Relaxed structures: In5GaP2As4

Hydrostatic pressure was applied to In5GaP2As4. The atoms and the lattice relaxed at each pressure.

In5GaP2As4 (P4mm), unstable to distortion according to a learned potential, relaxed in PBEsol (VASP):
{"group": "P4mm", "cell": {"a": 3.931, "c": 16.558}, "sites": [["As", "1a", 0, 0, 0.0048], ["As", "1b", 0.5, 0.5, 0.1789], ["As", "1b", 0.5, 0.5, 0.4896], ["As", "1b", 0.5, 0.5, 0.8326], ["Ga", "1b", 0.5, 0.5, 0.3344], ["In", "1a", 0, 0, 0.1747], ["In", "1a", 0, 0, 0.497], ["In", "1a", 0, 0, 0.8268], ["In", "1b", 0.5, 0.5, 0.0032], ["In", "1b", 0.5, 0.5, 0.6623], ["P", "1a", 0, 0, 0.3351], ["P", "1a", 0, 0, 0.6607]]}

In5GaP2As4 (P4mm), at 1.5 GPa, relaxed in r2SCAN (VASP):
{"group": "P4mm", "cell": {"a": 3.927, "c": 16.578}, "sites": [["As", "1a", 0, 0, 0.0053], ["As", "1b", 0.5, 0.5, 0.1796], ["As", "1b", 0.5, 0.5, 0.4892], ["As", "1b", 0.5, 0.5, 0.8325], ["Ga", "1b", 0.5, 0.5, 0.3345], ["In", "1a", 0, 0, 0.1747], ["In", "1a", 0, 0, 0.4966], ["In", "1a", 0, 0, 0.8272], ["In", "1b", 0.5, 0.5, 0.0025], ["In", "1b", 0.5, 0.5, 0.6625], ["P", "1a", 0, 0, 0.3351], ["P", "1a", 0, 0, 0.6606]]}

In5GaP2As4 (P4mm), at 1.5 GPa, relaxed in PBEsol (VASP):
{"group": "P4mm", "cell": {"a": 3.905, "c": 16.452}, "sites": [["As", "1a", 0, 0, 0.0042], ["As", "1b", 0.5, 0.5, 0.1784], ["As", "1b", 0.5, 0.5, 0.49], ["As", "1b", 0.5, 0.5, 0.8328], ["Ga", "1b", 0.5, 0.5, 0.3343], ["In", "1a", 0, 0, 0.1744], ["In", "1a", 0, 0, 0.4971], ["In", "1a", 0, 0, 0.8271], ["In", "1b", 0.5, 0.5, 0.0034], ["In", "1b", 0.5, 0.5, 0.6624], ["P", "1a", 0, 0, 0.335], ["P", "1a", 0, 0, 0.6611]]}

In5GaP2As4 (P4mm), at 3 GPa, relaxed in r2SCAN (VASP):
{"group": "P4mm", "cell": {"a": 3.904, "c": 16.479}, "sites": [["As", "1a", 0, 0, 0.0046], ["As", "1b", 0.5, 0.5, 0.1789], ["As", "1b", 0.5, 0.5, 0.4895], ["As", "1b", 0.5, 0.5, 0.8324], ["Ga", "1b", 0.5, 0.5, 0.3344], ["In", "1a", 0, 0, 0.1745], ["In", "1a", 0, 0, 0.4968], ["In", "1a", 0, 0, 0.8276], ["In", "1b", 0.5, 0.5, 0.0028], ["In", "1b", 0.5, 0.5, 0.6626], ["P", "1a", 0, 0, 0.3351], ["P", "1a", 0, 0, 0.6609]]}

In5GaP2As4 (P4mm), at 3 GPa, relaxed in PBEsol (VASP):
{"group": "P4mm", "cell": {"a": 3.883, "c": 16.357}, "sites": [["As", "1a", 0, 0, 0.0035], ["As", "1b", 0.5, 0.5, 0.178], ["As", "1b", 0.5, 0.5, 0.4903], ["As", "1b", 0.5, 0.5, 0.8327], ["Ga", "1b", 0.5, 0.5, 0.3344], ["In", "1a", 0, 0, 0.1741], ["In", "1a", 0, 0, 0.4972], ["In", "1a", 0, 0, 0.8274], ["In", "1b", 0.5, 0.5, 0.0035], ["In", "1b", 0.5, 0.5, 0.6625], ["P", "1a", 0, 0, 0.3351], ["P", "1a", 0, 0, 0.6613]]}

In5GaP2As4 (P4mm), at 4.5 GPa, relaxed in r2SCAN (VASP):
{"group": "P4mm", "cell": {"a": 3.882, "c": 16.396}, "sites": [["As", "1a", 0, 0, 0.0043], ["As", "1b", 0.5, 0.5, 0.1785], ["As", "1b", 0.5, 0.5, 0.4897], ["As", "1b", 0.5, 0.5, 0.8326], ["Ga", "1b", 0.5, 0.5, 0.3342], ["In", "1a", 0, 0, 0.1743], ["In", "1a", 0, 0, 0.4969], ["In", "1a", 0, 0, 0.8277], ["In", "1b", 0.5, 0.5, 0.0029], ["In", "1b", 0.5, 0.5, 0.6627], ["P", "1a", 0, 0, 0.335], ["P", "1a", 0, 0, 0.6612]]}

In5GaP2As4 (P4mm), at 4.5 GPa, relaxed in PBEsol (VASP):
{"group": "P4mm", "cell": {"a": 3.861, "c": 16.276}, "sites": [["As", "1a", 0, 0, 0.0034], ["As", "1b", 0.5, 0.5, 0.1777], ["As", "1b", 0.5, 0.5, 0.4903], ["As", "1b", 0.5, 0.5, 0.833], ["Ga", "1b", 0.5, 0.5, 0.3343], ["In", "1a", 0, 0, 0.1739], ["In", "1a", 0, 0, 0.4974], ["In", "1a", 0, 0, 0.8274], ["In", "1b", 0.5, 0.5, 0.0036], ["In", "1b", 0.5, 0.5, 0.6626], ["P", "1a", 0, 0, 0.3349], ["P", "1a", 0, 0, 0.6615]]}
